Relaxed structures: MnSiN2

Shear strain was applied to MnSiN2 between [100] and [001]. The strain is the decrease of the right angle between them, in hundredths of a radian. Only the atoms relaxed in the strained cells.

MnSiN2 (Pna21), spin-polarized, relaxed in PBE (Quantum ESPRESSO):
{"group": "Pna2_1", "cell": {"a": 5.234, "b": 6.427, "c": 5.115}, "sites": [["Mn", "4a", 0.0773, 0.6278, 0.0069], ["N", "4a", 0.0547, 0.0943, 0.3478], ["N", "4a", 0.1075, 0.6548, 0.4136], ["Si", "4a", 0.0711, 0.1247, 0.0056]]}

MnSiN2 (Pna21), +1.5% shear strain between [100] and [001], spin-polarized, relaxed in PBE (Quantum ESPRESSO):
{"group": "Pc", "cell": {"a": 5.114, "b": 6.425, "c": 5.235, "beta": 90.86}, "sites": [["Mn", "2a", 0.495, 0.1225, 0.9215], ["Mn", "2a", 0.9912, 0.3779, 0.0765], ["N", "2a", 0.0877, 0.0952, 0.8935], ["N", "2a", 0.1515, 0.3441, 0.4456], ["N", "2a", 0.5851, 0.4049, 0.1085], ["N", "2a", 0.6528, 0.1556, 0.5547], ["Si", "2a", 0.4935, 0.3745, 0.4288], ["Si", "2a", 0.9953, 0.125, 0.5711]]}

MnSiN2 (Pna21), +3% shear strain between [100] and [001], spin-polarized, relaxed in PBE (Quantum ESPRESSO):
{"group": "Pc", "cell": {"a": 5.115, "b": 6.425, "c": 5.235, "beta": 91.72}, "sites": [["Mn", "2a", 0.4969, 0.1228, 0.9207], ["Mn", "2a", 0.9894, 0.3779, 0.0753], ["N", "2a", 0.089, 0.0952, 0.8945], ["N", "2a", 0.1508, 0.344, 0.4457], ["N", "2a", 0.5839, 0.4051, 0.1094], ["N", "2a", 0.6533, 0.1554, 0.5547], ["Si", "2a", 0.4925, 0.3743, 0.4287], ["Si", "2a", 0.9961, 0.1248, 0.571]]}

MnSiN2 (Pna21), +4.5% shear strain between [100] and [001], spin-polarized, relaxed in PBE (Quantum ESPRESSO):
{"group": "Pc", "cell": {"a": 5.115, "b": 6.425, "c": 5.236, "beta": 92.58}, "sites": [["Mn", "2a", 0.4987, 0.1232, 0.9199], ["Mn", "2a", 0.9876, 0.3778, 0.0741], ["N", "2a", 0.0904, 0.0953, 0.8954], ["N", "2a", 0.1501, 0.3439, 0.4458], ["N", "2a", 0.5828, 0.4052, 0.1105], ["N", "2a", 0.6539, 0.1552, 0.5548], ["Si", "2a", 0.4916, 0.3741, 0.4286], ["Si", "2a", 0.9969, 0.1246, 0.5709]]}
